Relaxed structures: In2SeS

Sheets with different numbers of (100) layers were taken from layered In2SeS, stacked as in the bulk. Indices refer to the conventional cell of the ordered crystal (Cm). On the hexagonal axes of the simpler crystal in which S and Se aren't told apart, (100) is of the type {0001}. Each sheet stands free in vacuum, and its atoms and in-plane lattice relaxed.

In2SeS (Cm), relaxed in PBE+D3(BJ):
{"group": "Cm", "cell": {"a": 16.549, "b": 3.961, "c": 13.71, "beta": 97.92}, "sites": [["In", "2a", 0.1679, 0, 0.0313], ["In", "2a", 0.1679, 0.5, 0.281], ["In", "2a", 0.1681, 0, 0.5239], ["In", "2a", 0.1683, 0.5, 0.7757], ["In", "2a", 0.4971, 0.5, 0.497], ["In", "2a", 0.4972, 0, 0.2518], ["In", "2a", 0.4979, 0, 0.7458], ["In", "2a", 0.4981, 0.5, 0.0038], ["S", "2a", 0.2394, 0.5, 0.4565], ["S", "2a", 0.4257, 0, 0.4048], ["S", "2a", 0.4273, 0.5, 0.1578], ["S", "2a", 0.428, 0.5, 0.6515], ["Se", "2a", 0.2464, 0.5, 0.9579], ["Se", "2a", 0.2486, 0, 0.7043], ["Se", "2a", 0.2491, 0, 0.2117], ["Se", "2a", 0.4194, 0, 0.9029]]}

A sheet of In2SeS (Cm), 1 layer, relaxed in PBE+D3(BJ):
16
Lattice="3.9539 0 0 0 13.6683 0 0 0 18.4038" pbc="T T F"
Se 0 0.004 6.509
Se 1.977 3.456 6.491
Se 1.977 10.211 6.486
S 0 6.834 6.663
In 0 2.303 7.828
In 1.977 5.737 7.828
In 0 9.081 7.833
In 1.977 12.501 7.825
In 0 2.317 10.626
In 1.977 5.723 10.625
In 0 9.093 10.628
In 1.977 12.486 10.621
S 1.977 3.455 11.774
S 0 6.833 11.796
S 1.977 10.215 11.781
Se 0 0.001 11.941

A sheet of In2SeS (Cm), 2 layers, relaxed in PBE+D3(BJ):
32
Lattice="3.959 0 0 0.0001 13.6854 0 0 0 26.5995" pbc="T T F"
Se 3.958 0.01 6.489
Se 1.979 3.472 6.49
Se 1.979 10.206 6.48
S 3.958 6.836 6.682
In 3.958 2.31 7.813
In 1.979 5.743 7.85
In 3.958 9.088 7.838
In 1.979 12.512 7.79
In 3.959 2.327 10.61
In 1.979 5.73 10.65
In 3.959 9.097 10.634
In 1.979 12.493 10.581
S 1.979 3.451 11.768
S 3.958 6.84 11.81
S 1.979 10.234 11.766
Se 3.959 13.679 11.887
Se 0.001 2.321 14.709
Se 0.001 9.097 14.7
S 1.98 5.71 14.836
Se 1.98 12.54 14.753
In 1.98 1.169 16.039
In 0.001 4.621 16.005
In 1.98 7.95 16.019
In 0.001 11.372 16.059
In 1.98 1.184 18.834
In 0.001 4.599 18.805
In 1.98 7.963 18.817
In 0.001 11.362 18.85
S 0 2.334 19.964
S 1.98 5.7 19.979
S 0.001 9.076 19.979
Se 1.98 12.555 20.159
